Relaxed structures: SnSe2

Shear strain was applied to SnSe2 between [1-100] and [0001]. The strain is the decrease of the right angle between them, in hundredths of a radian. Only the atoms relaxed in the strained cells.

SnSe2 (P-3m1), relaxed in PBEsol+D3 (GPAW):
{"group": "P-3m1", "cell": {"a": 3.807, "c": 5.88}, "sites": [["Se", "2d", "1/3", "2/3", 0.2692], ["Sn", "1a", 0, 0, 0]]}

SnSe2 (P-3m1), relaxed in LDA (SIESTA):
{"group": "P-3m1", "cell": {"a": 3.843, "c": 5.918}, "sites": [["Se", "2d", "1/3", "2/3", 0.2691], ["Sn", "1a", 0, 0, 0]]}

SnSe2 (P-3m1), +1.8% shear strain between [1-100] and [0001], relaxed in r2SCAN+D3(BJ) (VASP):
{"group": "C2/m", "cell": {"a": 6.627, "b": 3.826, "c": 6.223, "beta": 91.03}, "sites": [["Se", "4i", 0.1701, 0.5, 0.253], ["Sn", "2a", 0, 0, 0]]}

SnSe2 (P-3m1), +1.8% shear strain between [1-100] and [0001], relaxed in rev-vdW-DF2 (VASP):
{"group": "C2/m", "cell": {"a": 6.693, "b": 3.864, "c": 6.098, "beta": 91.03}, "sites": [["Se", "4i", 0.1698, 0.5, 0.2626], ["Sn", "2a", 0, 0, 0]]}

SnSe2 (P-3m1), +1.8% shear strain between [1-100] and [0001], relaxed in PBEsol+D3 (GPAW):
{"group": "C2/m", "cell": {"a": 6.596, "b": 3.808, "c": 5.88, "beta": 91.03}, "sites": [["Se", "4i", 0.1697, 0.5, 0.2692], ["Sn", "2a", 0, 0, 0]]}

SnSe2 (P-3m1), +1.8% shear strain between [1-100] and [0001], relaxed in LDA (SIESTA):
{"group": "C2/m", "cell": {"a": 6.656, "b": 3.843, "c": 5.919, "beta": 91.03}, "sites": [["Se", "4i", 0.1697, 0.5, 0.2691], ["Sn", "2a", 0, 0, 0]]}

SnSe2 (P-3m1), +3.6% shear strain between [1-100] and [0001], relaxed in r2SCAN+D3(BJ) (VASP):
{"group": "C2/m", "cell": {"a": 6.628, "b": 3.826, "c": 6.223, "beta": 92.06}, "sites": [["Se", "4i", 0.1737, 0.5, 0.2531], ["Sn", "2a", 0, 0, 0]]}

SnSe2 (P-3m1), +3.6% shear strain between [1-100] and [0001], relaxed in rev-vdW-DF2 (VASP):
{"group": "C2/m", "cell": {"a": 6.694, "b": 3.864, "c": 6.098, "beta": 92.06}, "sites": [["Se", "4i", 0.1731, 0.5, 0.2626], ["Sn", "2a", 0, 0, 0]]}

SnSe2 (P-3m1), +3.6% shear strain between [1-100] and [0001], relaxed in PBEsol+D3 (GPAW):
{"group": "C2/m", "cell": {"a": 6.596, "b": 3.808, "c": 5.881, "beta": 92.06}, "sites": [["Se", "4i", 0.1729, 0.5, 0.2693], ["Sn", "2a", 0, 0, 0]]}

SnSe2 (P-3m1), +3.6% shear strain between [1-100] and [0001], relaxed in LDA (SIESTA):
{"group": "C2/m", "cell": {"a": 6.657, "b": 3.843, "c": 5.92, "beta": 92.06}, "sites": [["Se", "4i", 0.1728, 0.5, 0.2691], ["Sn", "2a", 0, 0, 0]]}

SnSe2 (P-3m1), +5.4% shear strain between [1-100] and [0001], relaxed in r2SCAN+D3(BJ) (VASP):
{"group": "C2/m", "cell": {"a": 6.629, "b": 3.826, "c": 6.224, "beta": 93.09}, "sites": [["Se", "4i", 0.1773, 0.5, 0.2531], ["Sn", "2a", 0, 0, 0]]}

SnSe2 (P-3m1), +5.4% shear strain between [1-100] and [0001], relaxed in rev-vdW-DF2 (VASP):
{"group": "C2/m", "cell": {"a": 6.695, "b": 3.864, "c": 6.1, "beta": 93.09}, "sites": [["Se", "4i", 0.1764, 0.5, 0.2627], ["Sn", "2a", 0, 0, 0]]}

SnSe2 (P-3m1), +5.4% shear strain between [1-100] and [0001], relaxed in PBEsol+D3 (GPAW):
{"group": "C2/m", "cell": {"a": 6.598, "b": 3.808, "c": 5.882, "beta": 93.09}, "sites": [["Se", "4i", 0.1763, 0.5, 0.2694], ["Sn", "2a", 0, 0, 0]]}

SnSe2 (P-3m1), +5.4% shear strain between [1-100] and [0001], relaxed in LDA (SIESTA):
{"group": "C2/m", "cell": {"a": 6.659, "b": 3.843, "c": 5.921, "beta": 93.09}, "sites": [["Se", "4i", 0.1763, 0.5, 0.2692], ["Sn", "2a", 0, 0, 0]]}
